Relaxed structures: MoAl5

One point defect at a time was put into MoAl5: Al vacancy (site 2 of 3); Mo vacancy. The perfect cell has 48 atoms. Its lattice was held, and the atoms relaxed.

A neutral Al vacancy (site 2 of 3) in MoAl5 (P6322), 48-atom cell, relaxed in r2SCAN (VASP):
{"group": "P312", "cell": {"a": 9.739, "c": 8.825}, "sites": [["Al", "1a", 0, 0, 0], ["Al", "1c", "1/3", "2/3", 0], ["Al", "1f", "2/3", "1/3", 0.5], ["Al", "3j", 0.0003, 0.5001, 0], ["Al", "3j", 0.3291, 0.1645, 0], ["Al", "3k", 0.1627, 0.3255, 0.5], ["Al", "3k", 0.5, 0.0001, 0.5], ["Al", "6l", 0.1626, 0, 0.259], ["Al", "6l", 0.1675, 0.4981, 0.2504], ["Al", "6l", 0.3305, 0.0005, 0.7493], ["Al", "6l", 0.5002, 0.1664, 0.2487], ["Mo", "1d", "1/3", "2/3", 0.5], ["Mo", "1e", "2/3", "1/3", 0], ["Mo", "3j", 0.1664, 0.3327, 0], ["Mo", "3k", 0.3449, 0.1725, 0.5]]}

A neutral Al vacancy (site 2 of 3) in MoAl5 (P6322), 48-atom cell, relaxed in PBEsol (VASP):
{"group": "P312", "cell": {"a": 9.759, "c": 8.827}, "sites": [["Al", "1b", 0, 0, 0.5], ["Al", "1d", "1/3", "2/3", 0.5], ["Al", "1e", "2/3", "1/3", 0], ["Al", "3j", 0.1712, 0.3424, 0], ["Al", "3j", 0.3333, 0.1667, 0], ["Al", "3k", 0.0046, 0.5023, 0.5], ["Al", "3k", 0.333, 0.1665, 0.5], ["Al", "6l", 0.0032, 0.337, 0.7506], ["Al", "6l", 0.0037, 0.1689, 0.2495], ["Al", "6l", 0.1704, 0.5041, 0.2405], ["Al", "6l", 0.5003, 0.1666, 0.2515], ["Mo", "1a", 0, 0, 0], ["Mo", "1f", "2/3", "1/3", 0.5], ["Mo", "3j", 0.506, 0.0119, 0], ["Mo", "3k", 0.1671, 0.3341, 0.5]]}

A neutral Mo vacancy in MoAl5 (P6322), 48-atom cell, relaxed in r2SCAN (VASP):
{"group": "P312", "cell": {"a": 9.739, "c": 8.825}, "sites": [["Al", "1b", 0, 0, 0.5], ["Al", "1c", "1/3", "2/3", 0], ["Al", "1d", "1/3", "2/3", 0.5], ["Al", "1e", "2/3", "1/3", 0], ["Al", "3j", 0.1688, 0.3377, 0], ["Al", "3j", 0.3381, 0.169, 0], ["Al", "3k", 0.3313, 0.1656, 0.5], ["Al", "3k", 0.5005, 0.001, 0.5], ["Al", "6l", 0.0024, 0.3301, 0.7516], ["Al", "6l", 0.0049, 0.1649, 0.249], ["Al", "6l", 0.1642, 0.5001, 0.2508], ["Al", "6l", 0.5043, 0.1655, 0.251], ["Mo", "1f", "2/3", "1/3", 0.5], ["Mo", "3j", 0.5006, 0.0012, 0], ["Mo", "3k", 0.1687, 0.3374, 0.5]]}

A neutral Mo vacancy in MoAl5 (P6322), 48-atom cell, relaxed in PBEsol (VASP):
{"group": "P312", "cell": {"a": 9.759, "c": 8.827}, "sites": [["Al", "1b", 0, 0, 0.5], ["Al", "1c", "1/3", "2/3", 0], ["Al", "1d", "1/3", "2/3", 0.5], ["Al", "1e", "2/3", "1/3", 0], ["Al", "3j", 0.1662, 0.3325, 0], ["Al", "3j", 0.3355, 0.1677, 0], ["Al", "3k", 0.0048, 0.5024, 0.5], ["Al", "3k", 0.328, 0.164, 0.5], ["Al", "6l", 0.0065, 0.168, 0.2488], ["Al", "6l", 0.1661, 0.497, 0.2492], ["Al", "6l", 0.3392, 0.0028, 0.7484], ["Al", "6l", 0.5069, 0.1683, 0.2511], ["Mo", "1a", 0, 0, 0], ["Mo", "3j", 0.0041, 0.502, 0], ["Mo", "3k", 0.166, 0.332, 0.5]]}
